Relaxed structures: SrFeO3

In SrFeO3, one Fe atom in 7 was replaced by Cd or Sb. All runs used one cell of 35 atoms, in which the atoms and the lattice relaxed.

Cd substituting for Fe in SrFeO3 (Pm-3m), 1 in 7, spin-polarized, relaxed in r2SCAN:
{"group": "R-3", "cell": {"a": 14.489, "c": 6.707}, "sites": [["Cd", "3b", 0, 0, 0.5], ["Fe", "18f", 0.05, 0.2414, 0.1622], ["O", "9e", 0, 0.5, 0], ["O", "18f", 0.0201, 0.6199, 0.3331], ["O", "18f", 0.0225, 0.1299, 0.3135], ["O", "18f", 0.0771, 0.8578, 0.0007], ["Sr", "3a", 0, 0, 0], ["Sr", "18f", 0.0478, 0.2397, 0.6677]]}

Cd substituting for Fe in SrFeO3 (Pm-3m), 1 in 7, spin-polarized, relaxed in PBEsol:
{"group": "R-3", "cell": {"a": 14.371, "c": 6.652}, "sites": [["Cd", "3b", 0, 0, 0.5], ["Fe", "18f", 0.0501, 0.242, 0.1616], ["O", "9e", 0, 0.5, 0], ["O", "18f", 0.0209, 0.621, 0.3348], ["O", "18f", 0.0223, 0.1299, 0.3134], ["O", "18f", 0.0776, 0.8578, 0.0003], ["Sr", "3a", 0, 0, 0], ["Sr", "18f", 0.0478, 0.2395, 0.6682]]}

Cd substituting for Fe in SrFeO3 (Pm-3m), 1 in 7, spin-polarized, relaxed in r2SCAN+rVV10:
{"group": "R-3", "cell": {"a": 14.437, "c": 6.685}, "sites": [["Cd", "3b", 0, 0, 0.5], ["Fe", "18f", 0.0498, 0.2413, 0.162], ["O", "9e", 0, 0.5, 0], ["O", "18f", 0.0204, 0.6201, 0.3335], ["O", "18f", 0.0228, 0.1298, 0.3138], ["O", "18f", 0.0767, 0.8575, 0.0001], ["Sr", "3a", 0, 0, 0], ["Sr", "18f", 0.0477, 0.2394, 0.6675]]}

Sb substituting for Fe in SrFeO3 (Pm-3m), 1 in 7, spin-polarized, relaxed in r2SCAN:
{"group": "R-3", "cell": {"a": 14.484, "c": 6.707}, "sites": [["Fe", "18f", 0.0495, 0.2407, 0.1625], ["O", "9e", 0, 0.5, 0], ["O", "18f", 0.0234, 0.6192, 0.3323], ["O", "18f", 0.0241, 0.1202, 0.331], ["O", "18f", 0.071, 0.8556, 0.9987], ["Sb", "3b", 0, 0, 0.5], ["Sr", "3a", 0, 0, 0], ["Sr", "18f", 0.0484, 0.2419, 0.6693]]}

Sb substituting for Fe in SrFeO3 (Pm-3m), 1 in 7, spin-polarized, relaxed in PBEsol:
{"group": "R-3", "cell": {"a": 14.312, "c": 6.629}, "sites": [["Fe", "18f", 0.0494, 0.2419, 0.1605], ["O", "9e", 0, 0.5, 0], ["O", "18f", 0.0234, 0.619, 0.3327], ["O", "18f", 0.0246, 0.1218, 0.3292], ["O", "18f", 0.0705, 0.8553, 0.9992], ["Sb", "3b", 0, 0, 0.5], ["Sr", "3a", 0, 0, 0], ["Sr", "18f", 0.0483, 0.2415, 0.6691]]}

Sb substituting for Fe in SrFeO3 (Pm-3m), 1 in 7, spin-polarized, relaxed in r2SCAN+rVV10:
{"group": "R-3", "cell": {"a": 14.441, "c": 6.687}, "sites": [["Fe", "18f", 0.0494, 0.2408, 0.1626], ["O", "9e", 0, 0.5, 0], ["O", "18f", 0.0235, 0.6192, 0.3331], ["O", "18f", 0.0241, 0.1203, 0.331], ["O", "18f", 0.0712, 0.8558, 0.999], ["Sb", "3b", 0, 0, 0.5], ["Sr", "3a", 0, 0, 0], ["Sr", "18f", 0.0485, 0.2418, 0.6693]]}
